Relaxed structures: V2Ir9Zn

In V2Ir9Zn, one V atom in 8 was replaced by Ti or Cr. All runs used one cell of 48 atoms, in which the atoms and the lattice relaxed.

V2Ir9Zn (P4/mmm), relaxed in HSE12s:
{"group": "P4/mmm", "cell": {"a": 3.794, "c": 11.369}, "sites": [["Ir", "1c", 0.5, 0.5, 0], ["Ir", "2e", 0, 0.5, 0.5], ["Ir", "2h", 0.5, 0.5, 0.3363], ["Ir", "4i", 0, 0.5, 0.1738], ["V", "2g", 0, 0, 0.3266], ["Zn", "1a", 0, 0, 0]]}

Ti substituting for V in V2Ir9Zn (P4/mmm), 1 in 8, relaxed in r2SCAN:
{"group": "I4mm", "cell": {"a": 7.647, "c": 22.914}, "sites": [["Ir", "8c", 0.248, 0.248, 0.668], ["Ir", "8c", 0.2498, 0.2498, 0.8322], ["Ir", "8c", 0.2498, 0.2498, 0.5001], ["Ir", "8d", 0, 0.2496, 0.5862], ["Ir", "8d", 0, 0.2498, 0.4135], ["Ir", "8d", 0, 0.2499, 0.9139], ["Ir", "8d", 0, 0.2499, 0.7503], ["Ir", "8d", 0, 0.2519, 0.2506], ["Ir", "8d", 0, 0.2532, 0.0852], ["Ti", "2a", 0, 0, 0.1646], ["V", "2a", 0, 0, 0.3361], ["V", "2a", 0, 0, 0.6636], ["V", "2a", 0, 0, 0.8366], ["V", "4b", 0, 0.5, 0.1636], ["V", "4b", 0, 0.5, 0.3367], ["Zn", "2a", 0, 0, 0.0004], ["Zn", "2a", 0, 0, 0.4999], ["Zn", "4b", 0, 0.5, 0.4993]]}

Ti substituting for V in V2Ir9Zn (P4/mmm), 1 in 8, relaxed in PBEsol:
{"group": "I4mm", "cell": {"a": 7.613, "c": 22.833}, "sites": [["Ir", "8c", 0.2481, 0.2481, 0.6679], ["Ir", "8c", 0.2498, 0.2498, 0.5], ["Ir", "8c", 0.2498, 0.2498, 0.8323], ["Ir", "8d", 0, 0.2496, 0.5861], ["Ir", "8d", 0, 0.2498, 0.4136], ["Ir", "8d", 0, 0.2499, 0.7503], ["Ir", "8d", 0, 0.2499, 0.9139], ["Ir", "8d", 0, 0.2519, 0.2506], ["Ir", "8d", 0, 0.253, 0.0852], ["Ti", "2a", 0, 0, 0.1648], ["V", "2a", 0, 0, 0.3358], ["V", "2a", 0, 0, 0.6639], ["V", "2a", 0, 0, 0.8363], ["V", "4b", 0, 0.5, 0.1639], ["V", "4b", 0, 0.5, 0.3363], ["Zn", "2a", 0, 0, 0.0003], ["Zn", "2a", 0, 0, 0.4999], ["Zn", "4b", 0, 0.5, 0.4994]]}

Ti substituting for V in V2Ir9Zn (P4/mmm), 1 in 8, relaxed in HSE06:
{"group": "I4mm", "cell": {"a": 7.615, "c": 22.828}, "sites": [["Ir", "8c", 0.2479, 0.2479, 0.6682], ["Ir", "8c", 0.2498, 0.2498, 0.5001], ["Ir", "8c", 0.2498, 0.2498, 0.832], ["Ir", "8d", 0, 0.2495, 0.5867], ["Ir", "8d", 0, 0.2498, 0.413], ["Ir", "8d", 0, 0.25, 0.9134], ["Ir", "8d", 0, 0.2501, 0.7503], ["Ir", "8d", 0, 0.2521, 0.2506], ["Ir", "8d", 0, 0.2535, 0.0856], ["Ti", "2a", 0, 0, 0.1648], ["V", "2a", 0, 0, 0.3364], ["V", "2a", 0, 0, 0.6633], ["V", "2a", 0, 0, 0.8368], ["V", "4b", 0, 0.5, 0.1632], ["V", "4b", 0, 0.5, 0.3371], ["Zn", "2a", 0, 0, 0.0004], ["Zn", "2a", 0, 0, 0.4998], ["Zn", "4b", 0, 0.5, 0.4993]]}

Cr substituting for V in V2Ir9Zn (P4/mmm), 1 in 8, relaxed in r2SCAN:
{"group": "I4mm", "cell": {"a": 7.633, "c": 22.894}, "sites": [["Cr", "2a", 0, 0, 0.1634], ["Ir", "8c", 0.2484, 0.2484, 0.1679], ["Ir", "8c", 0.2499, 0.2499, 0.3319], ["Ir", "8c", 0.25, 0.25, 0], ["Ir", "8d", 0, 0.2482, 0.0867], ["Ir", "8d", 0, 0.249, 0.2497], ["Ir", "8d", 0, 0.2498, 0.7498], ["Ir", "8d", 0, 0.2499, 0.5865], ["Ir", "8d", 0, 0.2501, 0.4138], ["Ir", "8d", 0, 0.2501, 0.9136], ["V", "2a", 0, 0, 0.3367], ["V", "2a", 0, 0, 0.6637], ["V", "2a", 0, 0, 0.8364], ["V", "4b", 0, 0.5, 0.1636], ["V", "4b", 0, 0.5, 0.3362], ["Zn", "2a", 0, 0, 0.5], ["Zn", "2a", 0, 0, 0.9996], ["Zn", "4b", 0, 0.5, 0.0005]]}

Cr substituting for V in V2Ir9Zn (P4/mmm), 1 in 8, relaxed in PBEsol:
{"group": "I4mm", "cell": {"a": 7.601, "c": 22.81}, "sites": [["Cr", "2a", 0, 0, 0.1637], ["Ir", "8c", 0.2486, 0.2486, 0.1679], ["Ir", "8c", 0.2498, 0.2498, 0.332], ["Ir", "8c", 0.2499, 0.2499, 0], ["Ir", "8d", 0, 0.2483, 0.0867], ["Ir", "8d", 0, 0.2491, 0.2497], ["Ir", "8d", 0, 0.2499, 0.7498], ["Ir", "8d", 0, 0.25, 0.5864], ["Ir", "8d", 0, 0.2501, 0.4138], ["Ir", "8d", 0, 0.2501, 0.9136], ["V", "2a", 0, 0, 0.3364], ["V", "2a", 0, 0, 0.6641], ["V", "2a", 0, 0, 0.836], ["V", "4b", 0, 0.5, 0.1639], ["V", "4b", 0, 0.5, 0.336], ["Zn", "2a", 0, 0, 0.5], ["Zn", "2a", 0, 0, 0.9997], ["Zn", "4b", 0, 0.5, 0.0004]]}

Cr substituting for V in V2Ir9Zn (P4/mmm), 1 in 8, relaxed in HSE06:
{"group": "I4mm", "cell": {"a": 7.601, "c": 22.804}, "sites": [["Cr", "2a", 0, 0, 0.1625], ["Ir", "8c", 0.2482, 0.2482, 0.1681], ["Ir", "8c", 0.2499, 0.2499, 0.4999], ["Ir", "8c", 0.25, 0.25, 0.3318], ["Ir", "8d", 0, 0.2479, 0.0872], ["Ir", "8d", 0, 0.2491, 0.2498], ["Ir", "8d", 0, 0.2497, 0.7497], ["Ir", "8d", 0, 0.2499, 0.587], ["Ir", "8d", 0, 0.25, 0.4134], ["Ir", "8d", 0, 0.2501, 0.9132], ["V", "2a", 0, 0, 0.337], ["V", "2a", 0, 0, 0.6634], ["V", "2a", 0, 0, 0.8368], ["V", "4b", 0, 0.5, 0.1634], ["V", "4b", 0, 0.5, 0.3364], ["Zn", "2a", 0, 0, 0.5], ["Zn", "2a", 0, 0, 0.9996], ["Zn", "4b", 0, 0.5, 0.0005]]}

Cr substituting for V in V2Ir9Zn (P4/mmm), 1 in 8, relaxed in HSE12s:
{"group": "I4mm", "cell": {"a": 7.583, "c": 22.726}, "sites": [["Cr", "2a", 0, 0, 0.1623], ["Ir", "8c", 0.2488, 0.2488, 0.1681], ["Ir", "8c", 0.2499, 0.2499, 0.3318], ["Ir", "8c", 0.2499, 0.2499, 0.9999], ["Ir", "8d", 0, 0.2477, 0.0874], ["Ir", "8d", 0, 0.2491, 0.2497], ["Ir", "8d", 0, 0.2497, 0.7498], ["Ir", "8d", 0, 0.2499, 0.4133], ["Ir", "8d", 0, 0.2501, 0.913], ["Ir", "8d", 0, 0.2501, 0.587], ["V", "2a", 0, 0, 0.337], ["V", "2a", 0, 0, 0.6633], ["V", "2a", 0, 0, 0.8368], ["V", "4b", 0, 0.5, 0.1636], ["V", "4b", 0, 0.5, 0.3364], ["Zn", "2a", 0, 0, 0.5001], ["Zn", "2a", 0, 0, 0.9996], ["Zn", "4b", 0, 0.5, 0.0005]]}
